Relaxed structures: Cs2AgAuCl6

In Cs2AgAuCl6, one Cl atom in 18 (next to 1 Au) was replaced by Se, Br or I. All runs used one cell of 30 atoms, in which the atoms and the lattice relaxed.

Se substituting for Cl (next to 1 Au) in Cs2AgAuCl6 (I4/mmm), 1 in 18, spin-polarized, relaxed in r2SCAN (VASP):
{"group": "Fmm2", "cell": {"a": 10.423, "b": 33.499, "c": 10.265}, "sites": [["Ag", "4a", 0, 0, 0.8351], ["Ag", "8c", 0, 0.1666, 0.3363], ["Au", "4a", 0, 0, 0.3357], ["Au", "8c", 0, 0.1669, 0.8341], ["Cl", "4a", 0, 0, 0.0956], ["Cl", "8c", 0, 0.0721, 0.8161], ["Cl", "8c", 0, 0.0952, 0.3401], ["Cl", "8c", 0, 0.1663, 0.0627], ["Cl", "8c", 0, 0.1676, 0.6062], ["Cl", "8c", 0, 0.238, 0.3335], ["Cl", "8d", 0.2238, 0, 0.335], ["Cl", "16e", 0.2246, 0.1668, 0.834], ["Cs", "8b", 0.25, 0.25, 0.084], ["Cs", "16e", 0.2389, 0.0834, 0.0819], ["Se", "4a", 0, 0, 0.5739]]}

Se substituting for Cl (next to 1 Au) in Cs2AgAuCl6 (I4/mmm), 1 in 18, spin-polarized, relaxed in PBEsol (VASP):
{"group": "Fmm2", "cell": {"a": 10.292, "b": 32.964, "c": 10.133}, "sites": [["Ag", "4a", 0, 0, 0.8364], ["Ag", "8c", 0, 0.1666, 0.3357], ["Au", "4a", 0, 0, 0.3356], ["Au", "8c", 0, 0.1668, 0.8343], ["Cl", "4a", 0, 0, 0.0939], ["Cl", "8c", 0, 0.0722, 0.8155], ["Cl", "8c", 0, 0.0951, 0.339], ["Cl", "8c", 0, 0.1659, 0.065], ["Cl", "8c", 0, 0.1678, 0.6041], ["Cl", "8c", 0, 0.2382, 0.3335], ["Cl", "8d", 0.2256, 0, 0.3363], ["Cl", "16e", 0.2264, 0.1668, 0.8342], ["Cs", "8b", 0.25, 0.25, 0.0841], ["Cs", "16e", 0.2404, 0.083, 0.0815], ["Se", "4a", 0, 0, 0.5765]]}

Br substituting for Cl (next to 1 Au) in Cs2AgAuCl6 (I4/mmm), 1 in 18, relaxed in r2SCAN (VASP):
{"group": "Fmm2", "cell": {"a": 10.32, "b": 33.547, "c": 10.361}, "sites": [["Ag", "4a", 0, 0, 0.1617], ["Ag", "8c", 0, 0.1668, 0.6663], ["Au", "4a", 0, 0, 0.672], ["Au", "8c", 0, 0.1669, 0.1665], ["Br", "4a", 0, 0, 0.4335], ["Cl", "4a", 0, 0, 0.9], ["Cl", "8c", 0, 0.0717, 0.1651], ["Cl", "8c", 0, 0.0955, 0.6662], ["Cl", "8c", 0, 0.1668, 0.3924], ["Cl", "8c", 0, 0.1671, 0.9405], ["Cl", "8c", 0, 0.2381, 0.6664], ["Cl", "8d", 0.226, 0, 0.6712], ["Cl", "16e", 0.2269, 0.1669, 0.1665], ["Cs", "8b", 0.25, 0.25, 0.4163], ["Cs", "16e", 0.2478, 0.0842, 0.9162]]}

Br substituting for Cl (next to 1 Au) in Cs2AgAuCl6 (I4/mmm), 1 in 18, relaxed in PBEsol (VASP):
{"group": "Fmm2", "cell": {"a": 10.194, "b": 33.046, "c": 10.23}, "sites": [["Ag", "4a", 0, 0, 0.1617], ["Ag", "8c", 0, 0.1668, 0.6663], ["Au", "4a", 0, 0, 0.6722], ["Au", "8c", 0, 0.1669, 0.1664], ["Br", "4a", 0, 0, 0.4312], ["Cl", "4a", 0, 0, 0.9024], ["Cl", "8c", 0, 0.0718, 0.1653], ["Cl", "8c", 0, 0.0954, 0.6661], ["Cl", "8c", 0, 0.1668, 0.3942], ["Cl", "8c", 0, 0.1671, 0.9385], ["Cl", "8c", 0, 0.2382, 0.6663], ["Cl", "8d", 0.2276, 0, 0.6712], ["Cl", "16e", 0.2288, 0.1669, 0.1664], ["Cs", "8b", 0.25, 0.25, 0.4163], ["Cs", "16e", 0.2478, 0.0842, 0.9163]]}

I substituting for Cl (next to 1 Au) in Cs2AgAuCl6 (I4/mmm), 1 in 18, relaxed in r2SCAN (VASP) (doubtful: two programs disagree under PBEsol):
{"group": "Fmm2", "cell": {"a": 10.345, "b": 33.635, "c": 10.505}, "sites": [["Ag", "4a", 0, 0, 0.157], ["Ag", "8c", 0, 0.1673, 0.6653], ["Au", "4a", 0, 0, 0.6793], ["Au", "8c", 0, 0.1673, 0.166], ["Cl", "4a", 0, 0, 0.9074], ["Cl", "8c", 0, 0.072, 0.1634], ["Cl", "8c", 0, 0.0965, 0.6647], ["Cl", "8c", 0, 0.167, 0.3887], ["Cl", "8c", 0, 0.168, 0.943], ["Cl", "8c", 0, 0.2381, 0.6657], ["Cl", "8d", 0.2249, 0, 0.678], ["Cl", "16e", 0.2266, 0.1674, 0.166], ["Cs", "8b", 0.25, 0.25, 0.4156], ["Cs", "16e", 0.2425, 0.086, 0.9154], ["I", "4a", 0, 0, 0.4299]]}

I substituting for Cl (next to 1 Au) in Cs2AgAuCl6 (I4/mmm), 1 in 18, relaxed in PBEsol (VASP) (doubtful: two programs disagree under PBEsol):
{"group": "Fmm2", "cell": {"a": 10.209, "b": 33.108, "c": 10.382}, "sites": [["Ag", "4a", 0, 0, 0.1568], ["Ag", "8c", 0, 0.1671, 0.6652], ["Au", "4a", 0, 0, 0.6799], ["Au", "8c", 0, 0.1672, 0.1659], ["Cl", "4a", 0, 0, 0.9095], ["Cl", "8c", 0, 0.0721, 0.1638], ["Cl", "8c", 0, 0.0962, 0.6645], ["Cl", "8c", 0, 0.1671, 0.3902], ["Cl", "8c", 0, 0.1679, 0.9413], ["Cl", "8c", 0, 0.2381, 0.6656], ["Cl", "8d", 0.2267, 0, 0.6785], ["Cl", "16e", 0.2288, 0.1674, 0.1659], ["Cs", "8b", 0.25, 0.25, 0.4155], ["Cs", "16e", 0.2426, 0.0859, 0.9152], ["I", "4a", 0, 0, 0.4283]]}
